Relaxed structures from a DFT study of Ru on Ba's site in BaTiO3 (P4mm)

They can include metastable forms and reference structures, such as a clean host or a free molecule. Learned potentials proposed many of the starting structures, and made any amorphous part.

A periodic cell (Ba25O78RuTi26), relaxed in r2SCAN:
130
Lattice="11.9159 3.972 0 0 11.9159 -4.1134 3.972 0 12.3402" pbc="T T T"
O 5.959 13.887 -4.016
Ti 5.944 9.927 -2.164
Ti 9.925 9.93 -2.157
Ti 9.992 13.954 -2.151
O 3.956 9.928 -2.077
Ti 1.893 9.983 -2.15
O 9.957 11.925 -2.051
O 8.018 13.899 -2.087
O 5.981 7.931 -2.005
O 1.983 7.953 -2.046
O 7.951 9.94 -2.01
O 11.923 9.909 -2.011
O 2.005 11.922 -1.965
O 5.968 11.913 -2.013
O 11.932 13.874 -1.86
Ba 7.96 11.919 -0.055
Ba 3.971 3.963 -0.023
Ba 8.004 3.96 -0.025
Ba 7.946 7.942 -0.035
Ba 11.915 7.93 -0.023
Ba 3.966 7.954 -0.046
Ba 3.974 11.913 -0.036
Ba 11.916 11.896 -0.015
O 1.992 2.002 0.096
O 5.973 5.947 0.099
O 1.989 5.962 0.103
O 9.932 5.974 0.097
O 2.002 9.931 0.117
O 5.948 9.929 0.101
O 9.934 9.935 0.101
O 9.924 13.905 0.108
Ti 1.924 1.944 1.905
Ti 5.935 1.979 1.935
Ti 1.989 5.935 1.947
Ti 5.984 5.946 1.939
Ti 9.984 5.91 1.904
Ti 5.96 9.925 1.947
Ti 9.928 9.909 1.944
Ti 9.934 13.896 1.948
Ti 1.987 9.923 1.959
O 3.993 1.978 2.087
O 1.987 3.973 2.099
O 5.979 3.958 2.097
O 3.98 5.946 2.093
O 7.946 5.954 2.093
O 11.922 5.99 2.135
O 1.995 7.943 2.108
O 5.965 7.939 2.098
O 9.937 7.954 2.098
O 3.982 9.927 2.114
O 7.95 9.927 2.087
O 11.92 9.931 2.11
O 5.975 11.914 2.096
O 9.926 11.919 2.112
O 11.919 13.896 2.099
O 9.931 3.983 2.152
Ba 3.972 3.954 4.067
Ba 7.951 3.969 4.079
Ba 11.919 3.99 4.103
Ba 3.98 7.914 4.053
Ba 7.966 7.924 4.066
Ba 11.914 7.941 4.088
Ba 3.98 11.902 4.073
Ba 7.952 11.916 4.072
Ba 11.912 11.904 4.077
O 1.989 1.988 4.249
O 5.981 1.981 4.214
O 5.969 5.95 4.229
O 6.002 9.937 4.22
O 9.918 9.928 4.247
O 13.906 9.922 4.233
O 9.941 13.891 4.25
O 13.876 13.911 4.222
O 9.937 5.96 4.256
Ti 5.962 1.973 6.059
Ti 5.97 5.935 6.068
Ti 13.903 5.948 6.078
Ti 9.926 5.952 6.085
O 3.981 9.741 6.08
Ti 5.999 9.876 6.061
Ti 9.953 9.926 6.087
Ti 13.905 9.905 6.071
Ti 13.863 13.847 6.065
Ti 9.881 13.885 6.092
O 3.986 1.977 6.218
O 7.95 1.985 6.225
O 5.96 3.964 6.224
O 9.944 3.966 6.238
O 13.901 3.97 6.225
O 7.952 5.936 6.231
O 3.979 5.966 6.215
O 11.921 5.964 6.242
O 6.011 7.931 6.239
O 13.912 7.943 6.235
O 9.909 7.952 6.244
O 11.914 9.907 6.224
O 9.96 11.913 6.237
O 13.866 11.902 6.243
O 7.919 9.975 6.258
O 5.682 11.886 6.331
O 11.959 13.939 6.258
Ru 3.979 11.147 7.472
Ba 7.935 3.948 8.211
Ba 3.978 3.963 8.192
Ba 11.907 3.967 8.2
Ba 3.978 7.886 8.214
Ba 7.945 7.932 8.223
Ba 11.925 7.924 8.221
Ba 7.882 11.905 8.205
Ba 11.918 11.906 8.219
O 5.973 5.939 8.341
O 9.943 9.929 8.336
O 13.9 9.912 8.338
O 5.697 10.046 8.306
O 14.184 14.026 8.309
O 5.966 1.948 8.372
O 9.929 5.95 8.36
O 13.912 5.92 8.374
Ti 5.875 1.99 10.226
Ti 9.928 5.936 10.203
Ti 5.954 5.955 10.184
Ti 13.946 5.962 10.226
O 7.939 1.913 10.343
O 3.983 2.115 10.289
O 5.99 3.972 10.343
O 9.913 3.952 10.347
O 11.957 5.881 10.342
O 7.957 5.962 10.341
O 13.887 7.941 10.341
O 14.199 3.943 10.447

A periodic cell (Ba25O78RuTi26, charge +2, atomic moments summing to 3.7 μB), relaxed in r2SCAN:
130
Lattice="11.9159 3.972 0 0 11.9159 -4.1134 3.972 0 12.3402" pbc="T T T"
O 5.966 13.889 -3.996
Ti 1.912 9.999 -2.194
Ti 9.956 13.966 -2.198
Ti 5.92 9.917 -2.14
Ti 9.906 9.995 -2.143
O 0.022 5.931 -1.991
O 1.993 7.911 -2.004
O 5.975 7.912 -1.987
O 3.997 9.913 -2.001
O 7.979 9.898 -1.994
O 2.012 11.904 -1.983
O 5.977 11.898 -1.997
O 9.951 11.887 -2.005
O 7.966 13.895 -2.005
O 11.924 13.865 -1.982
Ba 3.994 3.978 0.023
Ba 7.945 3.964 0.019
Ba 3.965 7.941 -0.016
Ba 7.935 7.948 0.005
Ba 11.918 7.935 0.014
Ba 3.979 11.904 -0.038
Ba 7.958 11.917 -0.029
Ba 11.912 11.905 -0.009
O 2.014 1.995 0.109
O 1.993 5.949 0.117
O 5.965 5.953 0.125
O 9.916 5.968 0.111
O 1.978 9.922 0.12
O 5.97 9.917 0.118
O 9.935 9.921 0.119
O 9.941 13.904 0.138
Ti 1.94 1.937 1.918
Ti 9.983 5.905 1.917
Ti 1.974 9.89 1.942
Ti 5.971 9.903 1.949
Ti 5.952 1.972 1.96
Ti 1.998 5.92 1.957
Ti 5.985 5.943 1.967
Ti 9.938 9.898 1.959
Ti 9.937 13.882 1.963
O 3.988 1.97 2.108
O 1.987 3.975 2.106
O 5.964 3.969 2.115
O 9.917 3.966 2.13
O 7.942 5.95 2.113
O 3.968 5.964 2.122
O 11.922 5.976 2.129
O 9.937 7.95 2.11
O 1.987 7.96 2.127
O 5.963 7.951 2.129
O 3.977 9.928 2.106
O 7.94 9.93 2.125
O 11.917 9.932 2.116
O 5.968 11.926 2.107
O 9.926 11.929 2.126
O 11.924 13.908 2.134
Ba 3.975 11.91 3.913
Ba 3.97 3.948 4.07
Ba 7.955 3.963 4.089
Ba 11.912 3.967 4.084
Ba 3.976 7.928 4.077
Ba 7.976 7.915 4.074
Ba 11.918 7.936 4.087
Ba 7.957 11.905 4.079
Ba 11.914 11.893 4.07
O 1.98 1.984 4.237
O 5.971 1.986 4.229
O 5.956 5.954 4.246
O 9.94 5.953 4.253
O 9.932 9.933 4.25
O 13.907 9.926 4.255
O 5.93 9.958 4.295
O 9.933 13.899 4.264
O 13.936 13.934 4.31
Ti 5.971 1.958 6.055
Ti 5.97 5.886 6.08
Ti 9.937 5.94 6.08
Ti 13.892 5.922 6.057
Ti 6.082 9.805 6.116
Ti 9.998 9.916 6.088
Ti 13.94 9.854 6.089
Ti 13.801 13.776 6.126
Ti 9.935 13.889 6.092
O 3.978 1.998 6.219
O 7.937 1.998 6.244
O 5.958 3.978 6.24
O 9.937 3.987 6.249
O 13.899 3.984 6.223
O 3.969 5.958 6.241
O 7.935 5.971 6.235
O 11.926 5.971 6.247
O 5.929 7.961 6.239
O 9.924 7.963 6.24
O 13.902 7.954 6.244
O 11.915 9.944 6.236
O 7.924 9.961 6.237
O 9.941 11.926 6.245
O 13.932 11.937 6.244
O 11.935 13.924 6.242
O 3.972 10.058 6.411
O 5.82 11.897 6.422
Ru 3.979 11.899 7.032
Ba 3.973 3.964 8.207
Ba 7.956 3.977 8.195
Ba 11.911 3.97 8.199
Ba 3.972 7.943 8.237
Ba 7.96 7.924 8.231
Ba 11.902 7.944 8.21
Ba 7.947 11.9 8.246
O 5.977 9.9 8.338
Ba 11.9 11.889 8.25
O 13.888 13.875 8.333
O 5.929 1.943 8.42
O 5.961 5.943 8.357
O 9.934 5.945 8.37
O 13.942 5.912 8.417
O 9.936 9.913 8.354
O 13.912 9.916 8.351
Ti 6.064 2.089 10.241
Ti 9.864 5.945 10.21
Ti 5.914 6.027 10.199
Ti 13.793 6.058 10.241
O 7.958 5.927 10.349
O 7.935 1.942 10.356
O 5.938 3.921 10.356
O 9.928 3.943 10.361
O 11.947 5.906 10.356
O 13.946 7.896 10.354
O 3.984 1.828 10.535
O 14.052 3.958 10.541

A periodic cell (Ba25O78RuTi26, charge +4), relaxed in r2SCAN:
130
Lattice="11.9159 3.972 0 0 11.9159 -4.1134 3.972 0 12.3402" pbc="T T T"
O 11.957 15.833 -3.571
Ti 9.949 13.973 -2.204
O 1.983 7.972 -2.075
O 3.892 9.909 -2.082
Ti 5.95 9.929 -2.141
Ti 9.912 10.007 -2.142
O 5.953 7.921 -1.988
O 7.946 9.901 -2.01
O 11.934 9.931 -1.997
O 2.025 11.873 -1.966
O 5.949 11.892 -2.002
O 9.936 11.886 -2.001
O 11.953 13.836 -1.982
O 7.961 13.891 -2.013
Ti 1.951 9.976 -1.722
Ba 3.988 3.989 0.022
Ba 7.944 3.973 0.01
Ba 3.982 7.919 0.017
Ba 7.934 7.947 -0.014
Ba 11.912 7.934 0.009
Ba 3.999 11.945 -0.004
Ba 7.951 11.925 -0.038
Ba 11.871 11.893 0.039
O 2.032 2.01 0.118
O 5.956 1.977 0.115
O 1.976 5.979 0.107
O 5.962 5.952 0.111
O 9.902 5.981 0.102
O 1.981 9.923 0.088
O 5.931 9.926 0.085
O 9.926 9.92 0.1
O 9.944 13.913 0.134
Ti 1.95 1.952 1.924
Ti 9.989 5.912 1.903
Ti 5.971 9.898 1.923
Ti 9.923 9.891 1.941
Ti 5.955 1.992 1.961
Ti 1.989 5.91 1.951
Ti 5.998 5.944 1.953
Ti 9.914 13.897 1.956
O 3.976 1.976 2.115
O 1.98 3.98 2.099
O 5.96 3.969 2.108
O 9.886 3.966 2.142
O 3.95 5.967 2.109
O 7.926 5.955 2.104
O 11.91 6.005 2.146
O 1.973 7.987 2.126
O 5.951 7.952 2.093
O 9.921 7.956 2.101
Ti 1.965 9.895 2.141
O 3.954 9.94 2.097
O 7.926 9.935 2.085
O 11.901 9.933 2.11
O 5.965 11.943 2.085
O 9.919 11.938 2.113
O 11.937 13.921 2.132
Ba 3.975 11.955 3.905
Ba 7.996 7.894 4.044
Ba 7.983 11.931 4.036
Ba 3.968 3.953 4.064
Ba 7.949 3.972 4.086
Ba 11.87 4.009 4.116
Ba 3.965 7.876 4.051
Ba 11.905 7.941 4.086
O 5.948 9.939 4.139
Ba 11.878 11.872 4.072
O 1.974 1.988 4.24
O 5.972 1.999 4.222
O 13.895 9.933 4.25
O 13.933 13.93 4.217
O 5.949 5.983 4.258
O 9.922 5.966 4.26
O 9.892 9.938 4.264
O 9.928 13.907 4.261
Ti 6.051 9.841 5.909
Ti 5.967 1.96 6.046
Ti 5.963 5.884 6.087
Ti 13.879 5.935 6.057
Ti 9.92 5.958 6.083
Ti 13.939 9.85 6.081
Ti 9.996 9.929 6.098
Ti 13.787 13.784 6.111
Ti 9.903 13.9 6.085
O 3.981 2.012 6.212
O 7.939 2.014 6.235
O 5.954 4.005 6.236
O 9.925 4.002 6.246
O 13.893 3.988 6.217
O 3.955 5.976 6.243
O 7.914 6.003 6.241
O 11.913 5.987 6.243
O 9.896 7.985 6.246
O 13.894 7.968 6.24
O 11.895 9.959 6.233
O 9.933 11.944 6.249
O 13.945 11.968 6.216
O 11.959 13.952 6.21
O 5.879 8.055 6.299
O 7.838 10.016 6.292
O 4.018 10.121 6.388
O 5.766 11.85 6.418
Ru 3.984 11.895 7.148
Ba 3.966 3.979 8.196
Ba 7.948 3.993 8.188
Ba 11.872 4 8.189
Ba 7.964 7.928 8.229
Ba 11.896 7.954 8.204
Ba 11.888 11.903 8.246
Ba 3.936 7.941 8.255
O 13.909 9.944 8.349
Ba 7.962 11.935 8.282
O 13.868 13.858 8.318
O 5.938 1.948 8.416
O 13.934 5.926 8.388
O 5.946 5.965 8.359
O 9.91 5.969 8.368
O 9.912 9.925 8.357
Ti 6.06 2.107 10.234
Ti 5.91 6.045 10.192
Ti 9.848 5.957 10.212
Ti 13.789 6.064 10.215
O 5.915 3.93 10.345
O 7.94 5.941 10.349
O 11.951 5.896 10.337
O 13.96 7.897 10.337
O 7.929 1.937 10.352
O 9.913 3.95 10.354
O 3.998 1.736 10.482
O 14.15 3.949 10.463

A periodic cell (Ba25O78RuTi26, charge -2), relaxed in r2SCAN:
130
Lattice="11.9159 3.972 0 0 11.9159 -4.1134 3.972 0 12.3402" pbc="T T T"
Ti 5.944 9.922 -2.16
Ti 9.93 9.93 -2.166
Ti 1.928 9.966 -2.221
Ti 9.972 13.95 -2.229
O 1.986 7.943 -2.02
O 5.962 7.951 -2.013
O 3.99 9.94 -2.012
O 7.952 9.938 -2.016
O 11.921 9.927 -2.007
O 2.019 11.919 -1.995
O 5.971 11.923 -2.009
O 9.939 11.916 -2.018
O 7.946 13.917 -2.017
O 11.916 13.878 -1.998
Ba 3.96 7.947 -0.054
Ba 3.972 11.925 -0.065
Ba 7.965 11.933 -0.056
Ba 3.98 3.975 -0.032
Ba 7.951 3.972 -0.005
Ba 7.957 7.949 -0.036
Ba 11.919 7.941 -0.009
Ba 11.913 11.909 -0.049
O 2.034 2.037 0.094
O 5.964 1.991 0.101
O 1.989 5.967 0.108
O 5.961 5.971 0.109
O 9.887 6.009 0.098
O 1.967 9.922 0.095
O 5.982 9.922 0.084
O 9.936 9.939 0.115
O 9.941 13.912 0.129
Ti 1.933 1.929 1.894
Ti 9.977 5.91 1.894
Ti 1.964 9.906 1.922
Ti 5.981 9.924 1.925
Ti 5.96 1.988 1.951
Ti 1.995 5.932 1.955
Ti 5.978 5.965 1.955
O 3.984 9.904 2.033
Ti 9.94 9.915 1.961
O 5.998 11.918 2.037
Ti 9.935 13.901 1.961
O 3.987 1.99 2.099
O 1.988 3.995 2.093
O 5.956 3.989 2.098
O 9.901 3.98 2.12
O 3.977 5.982 2.104
O 7.942 5.968 2.104
O 11.918 5.999 2.116
O 1.983 7.959 2.104
O 5.973 7.957 2.105
O 9.938 7.961 2.107
O 7.949 9.932 2.105
O 11.922 9.949 2.107
O 9.926 11.924 2.114
O 11.923 13.898 2.108
Ba 3.974 11.921 3.742
Ba 11.915 3.974 4.043
Ba 3.965 3.972 4.061
Ba 7.954 3.986 4.073
Ba 3.971 7.969 4.077
Ba 7.947 7.953 4.084
Ba 11.907 7.953 4.078
Ba 7.93 11.92 4.082
Ba 11.928 11.933 4.097
O 1.964 2.001 4.201
O 5.981 2.009 4.196
O 5.957 5.961 4.22
O 9.938 5.955 4.241
O 9.937 9.937 4.223
O 13.907 9.932 4.217
O 9.934 13.905 4.219
O 5.931 9.966 4.253
O 13.938 13.94 4.254
Ti 5.979 2.023 6.038
Ti 13.878 5.978 6.029
O 3.979 2.019 6.147
Ti 5.946 5.997 6.072
Ti 9.923 5.958 6.074
Ti 9.907 9.935 6.075
Ti 5.922 9.973 6.126
Ti 13.894 9.955 6.07
Ti 9.927 13.901 6.072
Ti 13.924 13.938 6.125
O 7.946 2 6.217
O 5.97 3.963 6.215
O 9.946 3.971 6.234
O 13.87 3.975 6.154
O 3.978 5.944 6.218
O 7.951 5.948 6.22
O 11.924 5.962 6.225
O 5.967 7.922 6.208
O 9.94 7.939 6.226
O 13.899 7.937 6.214
O 7.97 9.92 6.212
O 11.925 9.923 6.217
O 9.932 11.913 6.222
O 13.901 11.896 6.208
O 11.909 13.898 6.207
O 3.973 9.84 6.359
O 6.063 11.92 6.359
Ru 3.991 11.913 6.517
Ba 3.974 3.959 8.195
Ba 7.935 3.962 8.214
Ba 11.94 3.97 8.199
Ba 3.973 7.947 8.229
Ba 7.947 7.94 8.205
Ba 11.935 7.938 8.205
Ba 7.941 11.921 8.23
Ba 11.915 11.917 8.202
O 5.959 5.954 8.323
O 9.935 5.954 8.335
O 6.008 9.885 8.319
O 9.939 9.93 8.331
O 13.91 9.928 8.324
O 13.857 13.86 8.314
O 5.93 1.957 8.362
O 13.938 5.929 8.37
Ti 5.933 1.958 10.238
Ti 5.961 5.95 10.176
Ti 9.951 5.949 10.181
Ti 13.933 5.941 10.234
O 7.968 1.997 10.322
O 5.971 3.993 10.322
O 9.941 3.982 10.335
O 7.951 5.965 10.328
O 11.905 5.97 10.326
O 13.9 7.964 10.326
O 3.976 2.072 10.472
O 13.831 3.981 10.476

A periodic cell (Ba25O78RuTi26, charge -1, atomic moments summing to 1 μB), relaxed in r2SCAN:
130
Lattice="11.9159 3.972 0 0 11.9159 -4.1134 3.972 0 12.3402" pbc="T T T"
Ti 5.927 9.919 -2.151
Ti 9.908 9.947 -2.155
Ti 1.91 9.958 -2.208
Ti 9.951 13.948 -2.218
O 1.97 7.934 -2.004
O 5.958 7.936 -1.999
O 3.978 9.927 -2.001
O 7.936 9.932 -2.002
O 11.899 9.917 -1.994
O 2.004 11.914 -1.986
O 5.955 11.914 -2.001
O 9.924 11.907 -2.006
O 7.936 13.907 -2.005
O 11.902 13.869 -1.985
Ba 3.956 11.913 -0.058
Ba 3.961 3.972 -0.009
Ba 7.96 3.968 -0.013
Ba 3.945 7.946 -0.04
Ba 7.93 7.947 -0.019
Ba 11.898 7.951 0.014
Ba 7.95 11.929 -0.042
Ba 11.89 11.907 -0.026
O 2.012 2.019 0.097
O 5.957 1.986 0.107
O 1.973 5.966 0.122
O 5.95 5.962 0.12
O 9.868 6.002 0.109
O 1.953 9.919 0.111
O 5.961 9.921 0.103
O 9.91 9.934 0.13
O 9.92 13.907 0.153
Ti 1.907 1.926 1.904
Ti 9.95 5.909 1.905
Ti 1.946 9.898 1.931
Ti 5.957 9.911 1.937
Ti 5.942 1.982 1.953
Ti 1.975 5.932 1.965
Ti 5.961 5.952 1.961
Ti 9.914 9.916 1.974
Ti 9.914 13.899 1.98
O 3.979 1.985 2.104
O 1.972 3.989 2.105
O 5.95 3.98 2.108
O 9.888 3.973 2.129
O 3.964 5.971 2.116
O 7.931 5.959 2.117
O 11.907 5.992 2.131
O 5.954 7.95 2.117
O 1.969 7.951 2.122
O 9.919 7.955 2.12
O 3.963 9.904 2.065
O 7.922 9.927 2.123
O 11.901 9.943 2.124
O 5.967 11.915 2.071
O 9.905 11.918 2.135
O 11.907 13.893 2.131
Ba 3.951 11.907 3.799
Ba 3.95 3.961 4.067
Ba 7.941 3.975 4.083
Ba 11.891 3.966 4.061
Ba 3.962 7.948 4.087
Ba 7.934 7.935 4.092
Ba 11.888 7.947 4.09
Ba 7.912 11.914 4.099
Ba 11.897 11.913 4.104
O 1.954 1.992 4.222
O 5.961 1.997 4.219
O 5.944 5.95 4.239
O 9.913 9.929 4.24
O 13.894 9.926 4.237
O 9.92 13.9 4.248
O 9.923 5.948 4.259
O 5.909 9.948 4.273
O 13.93 13.916 4.278
Ti 13.863 5.96 6.043
Ti 5.955 2 6.051
Ti 9.909 5.947 6.089
Ti 5.938 5.957 6.084
Ti 5.934 9.906 6.13
Ti 9.902 9.923 6.087
Ti 13.885 9.909 6.08
Ti 9.881 13.897 6.094
Ti 13.868 13.851 6.125
O 3.96 2.004 6.177
O 7.922 1.993 6.242
O 5.947 3.962 6.232
O 13.862 3.969 6.186
O 3.959 5.946 6.23
O 7.933 5.943 6.237
O 11.913 5.958 6.242
O 5.955 7.922 6.225
O 9.924 7.933 6.238
O 13.886 7.938 6.227
O 7.949 9.902 6.23
O 11.912 9.922 6.23
O 9.924 11.91 6.236
O 13.892 11.908 6.226
O 11.934 13.908 6.231
O 9.928 3.967 6.255
O 6.043 11.898 6.32
O 3.968 9.867 6.378
Ru 4.045 11.948 6.662
Ba 3.962 3.958 8.208
Ba 7.912 3.953 8.227
Ba 11.918 3.964 8.216
Ba 3.96 7.941 8.234
Ba 7.934 7.926 8.223
Ba 11.906 7.936 8.214
Ba 7.928 11.907 8.236
Ba 11.892 11.9 8.221
O 5.943 5.948 8.344
O 5.992 9.882 8.33
O 9.921 9.918 8.344
O 13.892 9.921 8.338
O 13.846 13.856 8.325
O 5.895 1.95 8.399
O 9.923 5.944 8.357
O 13.928 5.936 8.389
Ti 9.911 5.943 10.198
Ti 5.933 5.951 10.195
Ti 13.879 5.993 10.238
Ti 5.9 1.973 10.262
O 7.96 1.996 10.348
O 5.962 3.992 10.345
O 11.915 5.945 10.344
O 7.946 5.957 10.343
O 13.867 7.953 10.34
O 9.933 3.972 10.353
O 13.951 3.976 10.435
O 3.941 2.104 10.496

A periodic cell (Ba25O78RuTi26, charge +1, atomic moments summing to 1 μB), relaxed in r2SCAN:
130
Lattice="11.9159 3.972 0 0 11.9159 -4.1134 3.972 0 12.3402" pbc="T T T"
O 5.963 13.891 -4.017
Ti 5.938 9.927 -2.171
Ti 9.925 9.935 -2.161
O 1.986 7.961 -2.058
O 3.956 9.928 -2.085
Ti 1.891 9.99 -2.133
O 9.972 11.932 -2.059
O 8.04 13.902 -2.098
Ti 9.981 13.956 -2.136
O 0.021 5.936 -2.013
O 5.99 7.93 -2.01
O 7.963 9.934 -2.013
O 2.011 11.928 -1.96
O 5.977 11.913 -2.014
O 11.939 13.897 -1.871
Ba 7.964 11.916 -0.054
Ba 3.974 3.971 -0.019
Ba 7.996 3.965 -0.018
Ba 3.974 7.942 -0.046
Ba 7.955 7.936 -0.037
Ba 11.92 7.937 -0.02
Ba 3.979 11.914 -0.039
Ba 11.926 11.894 -0.018
O 1.995 2.001 0.101
O 5.979 5.945 0.095
O 1.996 5.961 0.1
O 9.943 5.97 0.097
O 2.008 9.93 0.1
O 5.953 9.925 0.092
O 9.944 9.934 0.091
O 9.933 13.906 0.093
Ti 1.917 1.944 1.904
Ti 5.917 1.981 1.933
Ti 2.003 5.928 1.942
Ti 5.996 5.945 1.931
Ti 9.989 5.903 1.898
Ti 1.993 9.912 1.944
Ti 5.968 9.914 1.93
Ti 9.937 9.895 1.933
Ti 9.937 13.886 1.94
O 4.006 1.982 2.089
O 1.995 3.973 2.098
O 5.986 3.96 2.096
O 3.985 5.948 2.096
O 7.954 5.953 2.089
O 11.928 5.99 2.13
O 2 7.949 2.104
O 5.973 7.939 2.095
O 9.948 7.955 2.093
O 3.988 9.931 2.105
O 7.955 9.924 2.086
O 11.927 9.933 2.105
O 5.975 11.915 2.089
O 9.933 11.923 2.1
O 11.923 13.899 2.093
O 9.939 3.99 2.152
Ba 3.985 7.91 4.045
Ba 7.989 7.91 4.05
Ba 3.976 3.952 4.061
Ba 7.955 3.967 4.074
Ba 11.919 3.996 4.105
Ba 11.927 7.936 4.079
Ba 3.978 11.909 4.059
Ba 7.964 11.914 4.051
Ba 11.906 11.894 4.054
O 1.994 1.99 4.245
O 5.986 1.983 4.213
O 5.973 5.952 4.232
O 5.995 9.932 4.222
O 9.926 9.924 4.247
O 13.911 9.927 4.239
O 13.889 13.907 4.227
O 9.943 5.962 4.253
O 9.942 13.886 4.25
Ti 6.066 9.849 6.044
Ti 5.967 1.955 6.051
Ti 5.982 5.904 6.064
Ti 9.935 5.946 6.077
Ti 13.909 5.932 6.068
Ti 9.993 9.921 6.086
Ti 13.93 9.881 6.073
Ti 13.811 13.825 6.054
Ti 9.847 13.879 6.093
O 3.993 1.983 6.214
O 7.95 1.991 6.217
O 5.963 3.972 6.22
O 9.941 3.966 6.229
O 13.907 3.97 6.216
O 7.949 5.947 6.226
O 3.98 5.968 6.214
O 11.93 5.968 6.238
O 5.993 7.956 6.233
O 9.915 7.954 6.236
O 13.918 7.951 6.232
O 3.986 9.822 6.167
O 11.914 9.918 6.218
O 9.964 11.912 6.235
O 13.889 11.924 6.24
O 7.913 9.985 6.256
O 11.971 13.949 6.256
O 5.65 11.872 6.364
Ru 3.983 11.187 7.491
Ba 7.938 3.943 8.206
Ba 3.981 3.956 8.193
Ba 11.899 3.965 8.183
Ba 3.982 7.874 8.225
Ba 7.961 7.922 8.221
Ba 11.929 7.918 8.216
Ba 7.885 11.909 8.214
Ba 11.913 11.903 8.222
O 5.976 5.937 8.341
O 9.945 9.929 8.331
O 13.905 9.911 8.335
O 5.668 10.085 8.306
O 14.218 14.063 8.306
O 5.967 1.938 8.39
O 9.934 5.944 8.353
O 13.919 5.911 8.378
Ti 5.864 2.008 10.233
Ti 9.926 5.931 10.197
Ti 5.959 5.965 10.183
Ti 13.936 5.975 10.225
O 7.945 1.902 10.345
O 3.985 2.093 10.321
O 9.916 3.95 10.344
O 5.992 3.961 10.344
O 11.967 5.867 10.338
O 7.963 5.956 10.338
O 13.898 7.933 10.336
O 14.233 3.932 10.477

A periodic cell (Ba25O78RuTi26, charge +3, atomic moments summing to 0.9 μB), relaxed in r2SCAN:
130
Lattice="11.9159 3.972 0 0 11.9159 -4.1134 3.972 0 12.3402" pbc="T T T"
O 5.961 13.887 -4.033
Ti 1.885 10.015 -2.15
Ti 9.908 10.012 -2.165
Ti 5.909 9.932 -2.146
O 9.974 11.948 -2.087
O 8.094 13.909 -2.131
O 1.995 7.899 -1.992
O 5.976 7.907 -2.007
O 4.013 9.923 -2.011
O 8.002 9.911 -2.007
O 11.928 9.918 -1.997
O 2.021 11.918 -1.962
O 6.007 11.914 -2.006
O 11.95 13.857 -1.865
Ti 9.959 13.995 -1.807
Ba 3.97 3.967 -0.007
Ba 7.971 3.955 0.004
Ba 3.969 7.934 -0.031
Ba 7.944 7.938 -0.028
Ba 11.901 7.907 0.002
Ba 3.976 11.905 -0.031
Ba 7.942 11.898 -0.017
Ba 11.926 11.885 0.024
O 9.904 13.898 0.046
O 2.026 2.008 0.135
O 1.984 5.925 0.103
O 5.983 5.933 0.101
O 9.919 5.884 0.125
O 1.997 9.926 0.113
O 5.97 9.913 0.101
O 9.934 9.941 0.102
Ti 1.896 1.942 1.931
Ti 5.899 1.979 1.938
Ti 2.001 5.903 1.945
Ti 5.995 5.931 1.94
Ti 9.964 5.891 1.936
Ti 1.999 9.871 1.935
Ti 5.975 9.891 1.936
Ti 9.932 9.868 1.94
O 4.034 1.974 2.101
O 1.992 3.973 2.119
O 5.991 3.956 2.095
O 3.975 5.947 2.096
O 7.939 5.955 2.109
O 11.923 5.986 2.139
O 1.978 7.944 2.084
O 5.965 7.942 2.102
O 9.928 7.95 2.086
O 3.971 9.919 2.098
O 7.941 9.927 2.097
O 11.908 9.921 2.106
O 5.967 11.925 2.08
O 9.912 11.952 2.107
Ti 9.933 13.882 2.103
O 11.875 13.909 2.086
O 9.916 4.002 2.263
Ba 3.999 7.893 4.043
Ba 11.888 11.842 4.048
Ba 3.978 11.909 3.958
Ba 3.97 3.95 4.067
Ba 7.921 4 4.136
Ba 11.937 4.005 4.149
Ba 7.965 7.919 4.073
Ba 11.917 7.94 4.098
Ba 7.946 11.894 4.062
O 13.849 13.85 4.127
O 1.988 1.993 4.242
O 6.003 1.988 4.206
O 9.912 9.927 4.246
O 9.93 13.896 4.193
O 5.95 5.953 4.254
O 9.93 5.983 4.274
O 13.91 9.949 4.255
O 5.961 9.957 4.251
Ti 13.793 13.792 5.907
Ti 5.959 1.95 6.037
Ti 5.957 5.904 6.093
Ti 13.899 5.922 6.07
Ti 9.915 5.965 6.096
Ti 6.047 9.835 6.083
Ti 9.988 9.924 6.088
Ti 13.944 9.858 6.09
Ti 9.895 13.888 6.098
O 3.991 2.003 6.201
O 7.937 2.002 6.242
O 5.95 3.984 6.242
O 9.916 3.973 6.231
O 13.895 3.994 6.221
O 3.96 5.978 6.244
O 7.922 5.979 6.246
O 11.919 5.985 6.247
O 5.913 7.979 6.236
O 13.906 7.977 6.231
O 3.925 10.035 6.164
O 7.891 10.009 6.244
O 11.902 9.956 6.226
O 9.943 11.943 6.219
O 11.956 13.93 6.242
O 9.901 7.978 6.255
O 13.927 11.988 6.277
O 5.614 11.838 6.493
Ru 3.743 11.681 7.208
Ba 3.98 3.98 8.194
Ba 7.907 3.973 8.216
Ba 11.886 4.002 8.172
Ba 7.93 7.947 8.234
Ba 3.968 7.992 8.233
Ba 11.896 7.955 8.205
Ba 7.9 11.894 8.245
Ba 11.887 11.9 8.233
O 9.941 9.942 8.345
O 13.909 9.93 8.337
O 14.641 14.64 8.297
O 5.894 1.895 8.445
O 9.917 5.94 8.353
O 5.943 5.958 8.356
O 13.947 5.96 8.36
O 5.896 9.912 8.37
Ti 5.893 6.037 10.207
Ti 9.855 5.956 10.193
Ti 13.812 6.044 10.189
O 7.906 1.893 10.337
Ti 5.983 2.022 10.27
O 9.913 3.915 10.332
O 14.011 3.929 10.281
O 7.953 5.907 10.342
O 11.955 5.891 10.327
O 13.973 7.886 10.343
O 5.87 3.864 10.352
O 3.921 1.636 10.592
